Crystal record: HfS2Cl2 (C2/m)

The starting structure is a calculated one from the Open Quantum Materials Database.

Method
The geometry is from HSE06+D3 (VASP, 450 eV cutoff) under symmetry constraints. Single-point runs followed with MS2 (VASP). Values from r2SCAN+D3(BJ) (VASP) and rev-vdW-DF2 (Quantum ESPRESSO) follow a separate relaxation.

Computing times, on virtual CPUs of a shared Intel Xeon server
Method | k-points | One run
HSE06+D3 (VASP) | 3×3×3 | not given
rev-vdW-DF2 (Quantum ESPRESSO) | 5×5×4 | 4.7 min on 8 CPUs
r2SCAN+D3(BJ) (VASP) | 5×5×4 | not given
MS2 (VASP) | 5×5×4 | not given
One run is the wall time to compute the 10-atom cell from scratch, at fixed geometry with those k-points, plus any analysis of its bands, orbitals and charges, which differs between methods. Semilocal runs correct the energies, forces and stresses of HSE06+D3 (VASP) for a coarse k-mesh, and a single run's time leaves them out.

The formation energy's elemental references include the S8 molecule. HSE06+D3 (VASP): In tests on layered crystals, this functional mostly had a layer's own lattice within 1%, but put the layers 2 to 3% too far apart. The HSE06+D3 k-mesh is coarse, which can put its gap about 0.05 eV off.

Structure
Monoclinic, C2/m (No. 12), with a = 6.348 Å, b = 11.737 Å, c = 6.807 Å, β = 111.4°
S 4i (0.143, 0, 0.311), 4i (0.327, 0, 0.119)
Cl 8j (0.277, 0.2861, 0.232)
Hf 4g (0, 0.1433, 0)

Hf has 4 Cl at 2.53 to 2.61 and 4 S at 2.56 to 2.59 Å.

Properties
Band gap (eV): HSE06+D3 gives 2.61, r2SCAN+D3(BJ) gives 1.89, MS2 gives 1.84, rev-vdW-DF2 gives 1.55
Formation energy (eV/atom): r2SCAN+D3(BJ) gives −1.672, rev-vdW-DF2 gives −1.568
Volume per atom (Å³): HSE06+D3 gives 23.62, r2SCAN+D3(BJ) gives 22.76, rev-vdW-DF2 gives 22.97
Harmonic-mean electron mass (m_e): MS2 gives 2.423
Harmonic-mean hole mass (m_e): MS2 gives 2.74

Stability
At 0 K, rev-vdW-DF2 in the program VASP finds no imaginary vibration at the zone centre.